Relaxed structures: Rb3AuO2

One point defect at a time was put into Rb3AuO2: O vacancy; Rb vacancy; Rb-on-Au antisite. The perfect cell has 24 atoms. Its lattice was held, and the atoms relaxed.

A neutral O vacancy in Rb3AuO2 (R-3c), 24-atom cell, relaxed in PBE (VASP):
23
Lattice="-8.344 0 0 4.172 7.2261 0 0 -4.8174 -10.4714" pbc="T T T"
O 0 0 -9.934
Rb -6.26 -2.16 -9.313
Rb -2.913 -0.724 -9.313
Au -4.172 2.409 -9.305
Rb 0.829 2.885 -9.313
Au 0 0 -7.903
O -4.172 -2.409 -7.306
Rb -1.177 -2.854 -6.478
Rb -5.284 0.408 -6.478
Rb -1.883 2.446 -6.478
O 0 0 -5.883
Au -4.172 -2.409 -5.248
O -4.172 2.409 -4.731
Rb -2.17 0.031 -3.974
Rb 1.112 1.864 -3.974
Rb -3.114 5.332 -3.974
O 0 4.817 -3.235
Au -4.172 2.409 -2.689
O 0 0 -2.195
Rb -5.612 -0.542 -1.354
Rb -0.896 2.637 -1.354
Rb 2.336 5.131 -1.354
O -4.172 2.409 -0.665

A neutral Rb vacancy in Rb3AuO2 (R-3c), 24-atom cell, spin-polarized, relaxed in PBE (VASP):
{"group": "C2", "cell": {"a": 14.452, "b": 8.344, "c": 11.526, "beta": 114.7}, "sites": [["Au", "4c", 0.1247, 0.3645, 0.3676], ["Au", "4c", 0.132, 0.8871, 0.8916], ["O", "4c", 0.0429, 0.3987, 0.18], ["O", "4c", 0.0701, 0.9004, 0.7003], ["O", "4c", 0.194, 0.879, 0.0832], ["O", "4c", 0.2061, 0.3315, 0.555], ["Rb", "2a", 0, 0.132, 0], ["Rb", "4c", 0.1079, 0.7437, 0.2525], ["Rb", "4c", 0.1193, 0.2432, 0.7438], ["Rb", "4c", 0.1275, 0.9939, 0.4994], ["Rb", "4c", 0.1334, 0.5144, 0.0091], ["Rb", "4c", 0.204, 0.6208, 0.7002]]}

A neutral Rb-on-Au antisite in Rb3AuO2 (R-3c), 24-atom cell, relaxed in PBE (VASP):
24
Lattice="-8.344 0 0 4.172 7.2261 0 0 -4.8174 -10.4714" pbc="T T T"
O 0.116 -0.113 -9.971
Rb -6.499 -2.479 -9.085
Rb -3.105 -0.342 -9.124
Rb 0.548 3.018 -8.815
O -3.877 2.389 -8.271
Au 0.018 -0.058 -7.933
O -4.348 -2.191 -7.263
Rb -5.233 0.553 -6.538
Rb 3.144 4.211 -6.544
Rb -2.019 2.332 -6.318
O -0.047 0.004 -5.92
Au -4.116 -2.358 -5.26
O -4.23 2.432 -4.563
Rb -3.061 5.323 -4.121
Rb 1.142 1.819 -3.962
Rb -2.032 -0.12 -3.905
O 0.272 4.777 -3.25
Au -4.055 2.306 -2.562
O 0.306 -0.219 -2.218
Rb -1.131 3.321 -1.499
Rb 2.284 4.618 -1.422
Rb -5.355 -0.446 -1.347
O -3.917 2.191 -0.527
Rb -0.907 0.347 -0.055
